Relaxed structures: YCo2Ga2

Films of YCo2Ga2 with (100) faces were cut to different thicknesses. Each has the bulk's composition, and bare surfaces. Indices refer to the conventional cell of the ordered crystal (I4/mmm). The in-plane lattice was held at the bulk's, and all atoms relaxed.

YCo2Ga2 (I4/mmm), relaxed in PBEsol:
{"group": "I4/mmm", "cell": {"a": 4.0, "c": 9.729}, "sites": [["Co", "4d", 0, 0.5, 0.25], ["Ga", "4e", 0, 0, 0.3696], ["Y", "2a", 0, 0, 0]]}

The (100) surface of YCo2Ga2 (I4/mmm), 4.0 Å film, spin-polarized, relaxed in PBEsol:
10
Lattice="9.7287 0 0 0 4.0002 0 0 0 15.0001" pbc="T T F"
Ga 1.294 2 6.022
Ga 8.434 2 6.022
Co 2.362 0 6.943
Co 7.367 0 6.943
Y 4.864 2 6.926
Y 0 0 8.074
Co 2.502 2 8.057
Co 7.226 2 8.057
Ga 3.57 0 8.978
Ga 6.159 0 8.978

The (100) surface of YCo2Ga2 (I4/mmm), 4.0 Å film, spin-polarized, relaxed in r2SCAN (doubtful):
10
Lattice="9.7218 0 0 0 4.0404 0 0 0 15.0001" pbc="T T F"
Ga 1.26 2.02 6.012
Ga 8.462 2.02 6.012
Co 2.387 0 6.932
Co 7.335 0 6.932
Y 4.861 2.02 6.881
Y 0 0 8.119
Co 2.474 2.02 8.068
Co 7.248 2.02 8.068
Ga 3.601 0 8.988
Ga 6.121 0 8.988

The (100) surface of YCo2Ga2 (I4/mmm), 6.0 Å film, relaxed in PBEsol:
15
Lattice="9.7287 0 0 0 4.0002 0 0 0 17.0002" pbc="T T F"
Ga 1.293 2 6.366
Ga 8.435 2 6.366
Y 4.864 2 6.616
Co 2.366 0 6.727
Co 7.363 0 6.727
Y 0 0 8.5
Ga 3.692 0 8.5
Ga 6.037 0 8.5
Co 2.447 2 8.5
Co 7.282 2 8.5
Co 2.366 0 10.274
Co 7.363 0 10.274
Y 4.864 2 10.385
Ga 1.293 2 10.634
Ga 8.435 2 10.634

The (100) surface of YCo2Ga2 (I4/mmm), 6.0 Å film, relaxed in r2SCAN:
15
Lattice="9.7218 0 0 0 4.0404 0 0 0 17.0002" pbc="T T F"
Ga 1.31 2.02 6.383
Ga 8.412 2.02 6.383
Co 2.411 0 6.648
Co 7.311 0 6.648
Y 4.861 2.02 6.58
Y 0 0 8.5
Ga 3.654 0 8.5
Ga 6.068 0 8.5
Co 2.449 2.02 8.5
Co 7.273 2.02 8.5
Co 2.411 0 10.352
Co 7.311 0 10.352
Y 4.861 2.02 10.42
Ga 1.31 2.02 10.618
Ga 8.412 2.02 10.618

The (100) surface of YCo2Ga2 (I4/mmm), 8.0 Å film, relaxed in PBEsol:
20
Lattice="9.7287 0 0 0 4.0002 0 0 0 19.0003" pbc="T T F"
Ga 1.337 2 6.03
Ga 8.392 2 6.03
Y 4.864 2 6.744
Co 2.47 0 6.817
Co 7.259 0 6.817
Co 2.469 2 8.109
Co 7.26 2 8.109
Y 0 0 8.159
Ga 3.582 0 8.868
Ga 6.146 0 8.868
Ga 1.282 2 10.133
Ga 8.447 2 10.133
Y 4.864 2 10.842
Co 2.396 0 10.891
Co 7.333 0 10.891
Co 2.394 2 12.183
Co 7.334 2 12.183
Y 0 0 12.256
Ga 3.528 0 12.971
Ga 6.201 0 12.971

The (100) surface of YCo2Ga2 (I4/mmm), 8.0 Å film, relaxed in r2SCAN:
20
Lattice="9.7218 0 0 0 4.0404 0 0 0 19.0003" pbc="T T F"
Ga 1.352 2.02 6.019
Ga 8.37 2.02 6.019
Y 4.861 2.02 6.716
Co 2.461 0 6.805
Co 7.26 0 6.805
Co 2.459 2.02 8.102
Co 7.263 2.02 8.102
Y 0 0 8.153
Ga 3.569 0 8.856
Ga 6.153 0 8.856
Ga 1.292 2.02 10.145
Ga 8.43 2.02 10.145
Y 4.861 2.02 10.847
Co 2.402 0 10.898
Co 7.32 0 10.898
Co 2.399 2.02 12.195
Co 7.322 2.02 12.195
Y 0 0 12.284
Ga 3.509 0 12.981
Ga 6.213 0 12.981
